Mg8Si3GeO16 (Pm)

This crystal was modelled from Mg2SiO4 (Pnma) by replacing 25% of the Si by Ge in an ordered pattern.

Method
The geometry is from r2SCAN (VASP, 520 eV cutoff) under symmetry constraints. Single-point runs followed with the hybrid HSE06 (VASP).

Computing times, on virtual CPUs of a shared Intel Xeon server
Method | k-points | One run
r2SCAN (VASP) | 2×4×5 | 3.2 min on 4 CPUs
mBJ (VASP) | 2×4×5 | 7.9 min on 2 CPUs
OFR2 (VASP) | 2×4×5 | 6.3 min on 1 CPU
PBE0 (VASP) | 1×2×3 | 3.5 min on 4 CPUs
HSE06 (VASP) | 1×2×3 | 3.7 min on 4 CPUs
One run is the wall time to compute the 28-atom cell from scratch, at fixed geometry with those k-points, plus any analysis of its bands, orbitals and charges, which differs between methods.

Structure
The crystal is monoclinic, Pm (No. 6), with a = 4.788 Å, b = 5.974 Å, c = 10.194 Å, β = 90.1°. Its sites are O 1b (0.222, 1/2, 0.4465), 1a (0.776, 0, 0.5543), 1a (0.720, 0, 0.0530), 1b (0.269, 1/2, 0.9381), 1b (0.796, 1/2, 0.0925), 1a (0.235, 0, 0.9067), 1a (0.263, 0, 0.4110), 1b (0.735, 1/2, 0.5912), 2c (0.774, 0.218, 0.3382), 2c (0.223, 0.282, 0.6623), 2c (0.265, 0.270, 0.1668), 2c (0.723, 0.218, 0.8367); Mg 2c (0.499, 0.250, 0.5005), 2c (0.004, 0.247, 0.9982), 1b (0.993, 1/2, 0.2785), 1a (0.009, 0, 0.7225), 1a (0.492, 0, 0.2252), 1b (0.510, 1/2, 0.7745); Ge 1b (0.436, 1/2, 0.0946); Si 1a (0.573, 0, 0.9053), 1a (0.925, 0, 0.4072), 1b (0.073, 1/2, 0.5936).

Stability
At 0 K, the machine-learned potential SevenNet-0 finds no imaginary vibration in a supercell of 56 atoms.

Properties
Property | Method and value
Band gap (eV) | r2SCAN gives 5.14, HSE06 gives 6.28
Formation energy (eV/atom) | r2SCAN gives −2.992
Volume per atom (Å³) | r2SCAN gives 10.41
Harmonic-mean electron mass (m_e) | r2SCAN gives 0.463

In r2SCAN the gap is direct; the valence edge is mainly O p.